Triclinic Zr2V6PbO18 from first principles

The starting structure is that of PbNb2O6 (R-3), with Nb replaced by V, and the Pb on one of its sites replaced by Zr.

Method
VASP relaxed the atoms and the lattice in PBE+U, with PBE PAW potentials (O, V_pv, Zr_sv, Pb_d), a 520 eV cutoff, Gaussian smearing of 0.05 eV, U = 3.25 eV on V d and 4×4×4 k-points along the computed cell's own vectors. r2SCAN was run once at that geometry, with no U, from the same starting spins. The spins are collinear and spin–orbit coupling is left out, so no moment has an orbital part. An atom's moment is the part within a sphere round it, so the atoms' moments needn't add up to the cell's. In a test, such moments on V to Ni lay typically 0.2 to 0.4 μB from measured ordered moments. In a test, a search of spin orders like the one below ended with antiparallel spins for three in four known antiferromagnets, and with parallel ones for seven in eight ferromagnets.

Computing times, on virtual CPUs of a shared server
Method | k-points | Work | Runs | Total CPU time
PBE+U (VASP) | 4×4×4 | 1 cell of 27 atoms, relaxed | 21 | 33 h
r2SCAN (VASP) | 4×4×4 | 1 cell of 27 atoms, fixed geometry | 1 | 3.3 h
A total includes any relaxation, mostly from another method's geometry, and further runs for band edges, spin states, other properties or references, whose cells and meshes can differ.

A machine-learned potential finds that the relaxed structure, once disturbed, distorts and gains about 36 meV per atom or more. The PBE+U formation energy is against the pure elements, each relaxed by the same method but with no U on V. It includes the fitted corrections of Wang et al. (2021) that the Materials Project uses: −0.687 eV for each O and −1.700 eV for each V. In a test on known compounds, such values lay typically 0.05 eV per atom from measured enthalpies, and over 0.18 in one case of ten. It doesn't show whether the crystal is stable against other compounds.

Structure
The crystal is triclinic, P-1 (No. 2), with a = 6.641 Å, b = 6.819 Å, c = 7.011 Å, α = 91.1°, β = 97.0°, γ = 97.0°. These and the sites are of the conventional cell, and the computed one has 27 atoms.

Element | Site | Position | Spin moment in PBE+U (μB) | Spin moment in r2SCAN (μB)
O | 2i | 0.2712, 0.7313, 0.0043 | 0.05 | 0.06
O | 2i | 0.2678, 0.0131, 0.7297 | −0.09 | −0.11
O | 2i | 0.0065, 0.7326, 0.2665 | 0.02 | 0.03
O | 2i | 0.1323, 0.1096, 0.4026 | 0.00 | −0.01
O | 2i | 0.1298, 0.3908, 0.1164 | 0.00 | −0.01
O | 2i | 0.3944, 0.1071, 0.1083 | 0.00 | 0.00
O | 2i | 0.5767, 0.5526, 0.2200 | 0.00 | 0.00
O | 2i | 0.5879, 0.2014, 0.5625 | −0.01 | −0.01
O | 2i | 0.1274, 0.6274, 0.6164 | 0.03 | 0.05
V | 2i | 0.4842, 0.1637, 0.8189 | 1.06 | 1.03
V | 2i | 0.1394, 0.8346, 0.4793 | −0.06 | −0.13
V | 2i | 0.8426, 0.4744, 0.1366 | −1.00 | −0.92
Zr | 2i | 0.3655, 0.3028, 0.2998 | 0.00 | 0.00
Pb | 1a | 0, 0, 0 | 0.00 | 0.00

Results
Net spin moment of the 27-atom cell: PBE+U gives 0.00 μB, r2SCAN gives 0.00 μB
Formation energy: PBE+U gives −2.513 eV/atom
Volume: PBE+U gives 11.58 Å³ per atom

In PBE+U the state given has antiparallel spins that cancel, and a gap at the computed k-points. Its spins started with sizes of 3 μB on V. The crystal was first relaxed from a start with parallel spins, and two other patterns of signs were then tried at that geometry. The lower lay 16 meV per atom of V below the first state, so it was relaxed in its turn and is the one given. The first had parallel spins, with a net moment of 4.00 μB for this cell. An order that wasn't tried may lie lower. The relaxation kept the symmetry of the atoms and their starting spins. Any distortions of under 0.02 Å were then averaged out. The crystal started in the space group R-3 and ended in P-1. That change may belong to this one state at 0 K, and need not be seen in a sample.